Relaxed structures: PtNiSi2

Films of PtNiSi2 with (100) faces were cut to different thicknesses. Each has the bulk's composition, and bare surfaces. Indices refer to the conventional cell of the ordered crystal (Pmn21). The in-plane lattice was held at the bulk's, and all atoms relaxed.

The (100) surface of PtNiSi2 (Pmn21), 3.5 Å film, relaxed in PBEsol (VASP):
8
Lattice="5.3419 0 0 0 5.7616 0 0 0 14.7496" pbc="T T F"
Si 0 2.881 6.071
Si 2.671 5.761 6.071
Ni 1.335 1.44 7.374
Pt 4.006 1.44 7.375
Pt 1.335 4.321 7.375
Ni 4.006 4.321 7.375
Si 0 0.001 8.679
Si 2.67 2.88 8.679
